Crystal record: Ca2GaNbO6 (I4/m)

This crystal was derived from Sr2GaNbO6 (I4/m) by replacing Sr by Ca.

The geometry is from HSE06 (VASP, 520 eV cutoff) under symmetry constraints. Values from r2SCAN (VASP) and the machine-learned potential MACE-MPA-0 follow a separate relaxation.

Computing times, on virtual CPUs of a shared Intel Xeon server
Method | k-points | One run
HSE06 (VASP) | 3×3×3 | 4.9 min on 12 CPUs
r2SCAN (VASP) | 6×6×6 | 4.7 min on 1 CPU
mBJ (VASP) | 6×6×6 | 21 min on 1 CPU
mTASK (VASP) | 6×6×6 | 32 min on 1 CPU
DD-r2SCANH (VASP) | 4×4×4 | 17 min on 16 CPUs
HSE06+BSE (VASP) | 6×6×6 | 38 min on 16 CPUs
MACE-MPA-0 | n/a | under 1 s on 1 CPU
One run is the wall time to compute the 10-atom cell from scratch, at fixed geometry with those k-points, plus any analysis of its bands, orbitals and charges, which differs between methods. One run of DD-r2SCANH (VASP) leaves out the run for its permittivity. Semilocal runs correct the energies, forces and stresses of HSE06 (VASP) for a coarse k-mesh, and a single run's time leaves them out. The time of a method with +BSE in its name includes its semilocal bands and screening, but not the run whose gap it borrows.

A machine-learned potential finds that this structure, once disturbed, distorts and gains at least 32 meV per atom. The HSE06 k-mesh is coarse, which can put its gap about 0.05 eV off.

Method | Band gap (eV) | Formation energy (eV/atom) | Volume per atom (Å³) | Highest TO phonon at Γ (cm⁻¹)
HSE06 | 5.33 | −2.814 | 11.53 | n/a
r2SCAN | 4.16 | −2.986 | 11.59 | n/a
MACE-MPA-0 | n/a | −2.782 | 12.05 | 788

In HSE06 the gap is nearly direct; the valence edge is mainly O p; the conduction edge is mainly Nb d. Excitons were added by the Bethe-Salpeter equation (HSE06+BSE, in VASP), on PBEsol bands moved rigidly to the gap of HSE06. In tests, such excitons' binding energies lay up to 35% above those of published calculations. The ions are held still. In a polar crystal their screening weakens the real binding, at times severalfold if it is well under 1 eV. The equation's k-mesh and limited bands can put its refractive index 5% off, or 10% near the absorption edge. HSE06's gap is often 1 to 3 eV too narrow in a wide-gap crystal, and about 1 eV in a thin film, which puts the excitons too low by as much, and an index up to 15% too high. In HSE06+BSE, the lowest direct exciton's binding energy is 0.93 eV, the lowest bright exciton's energy is 4.73 eV and the mean refractive index at 589 nm is 2.20. The binding energy counts from the smallest direct gap, and that exciton is dark or weak.

At 0 K, PBEsol in the program VASP finds it unstable, with imaginary vibration at the zone centre (down to 126i cm⁻¹).

The crystal is tetragonal (I4/m). Its primitive cell in JSON:
{"lattice_angstrom": [[-2.7141, 2.7141, 3.9131], [2.7141, -2.7141, 3.9131], [2.7141, 2.7141, -3.9131]], "species": ["O", "O", "O", "O", "O", "O", "Ga", "Ca", "Ca", "Nb"], "fractional": [[0.2498, 0.2498, 0.0], [0.7502, 0.7502, 0.0], [0.3101, 0.1916, 0.5017], [0.6899, 0.8084, 0.4983], [0.1916, 0.6899, 0.8814], [0.8084, 0.3101, 0.1186], [0.0, 0.0, 0.0], [0.75, 0.25, 0.5], [0.25, 0.75, 0.5], [0.5, 0.5, 0.0]]}